Orthorhombic SrZrSi2 from first principles

The starting structure is that of ZrSi (Cmcm), with 1/2 of the Zr replaced by Sr in one ordered arrangement.

We optimised the atoms and lattice with plane-wave PBEsol in our DFT code, keeping the symmetry. We then ran r2SCAN (Quantum ESPRESSO) on the result. For comparison we relaxed it with the machine-learned potential PET-OMat-S.

Computing times, on virtual CPUs of a shared Intel Xeon (Granite Rapids) server
Method | k-points | One run
PBEsol (our DFT code) | 10×10×10 | 41 s on 1 CPU
r2SCAN (Quantum ESPRESSO) | 10×10×10 | not given
PET-OMat-S | n/a | under 1 s on 1 CPU
One run is the wall time to compute the 4-atom cell from scratch, at fixed geometry with those k-points, plus any analysis of its bands, orbitals and charges, which differs between methods.

The density of states is a broadened average over interpolated bands, and can be 20% or more from the value at the Fermi level itself. The Fermi velocity is from interpolated bands, which at times puts it 10 to 20% too low.

Property | PBEsol | PET-OMat-S | r2SCAN
Formation energy (eV/atom) | −0.490 | −0.432 | n/a
Volume per atom (Å³) | 21.89 | 23.04 | n/a
Bulk modulus (GPa) | 61 | 53 | n/a
Density of states at E_F (states/eV per atom) | 0.52 | n/a | 0.46
Shear modulus (GPa) | 43 | 39 | n/a
Debye temperature from elasticity (K) | 365 | 351 | n/a
Highest phonon at Γ (cm⁻¹) | 385 | 371 | n/a
Mean Fermi velocity (10⁵ m/s) | 4.0 | n/a | 4.4

It has no band gap in PBEsol.

At 0 K, PBEsol finds no imaginary vibration at the zone centre.

{"space_group": "Amm2 (No. 38)", "abc_angstrom": [3.77, 4.046, 11.479], "angles": [90, 90, 90], "sites": [["Si", "2a", 0, 0, 0.0499], ["Si", "2b", 0.5, 0, 0.9155], ["Sr", "2b", 0.5, 0, 0.6554], ["Zr", "2a", 0, 0, 0.3792]]}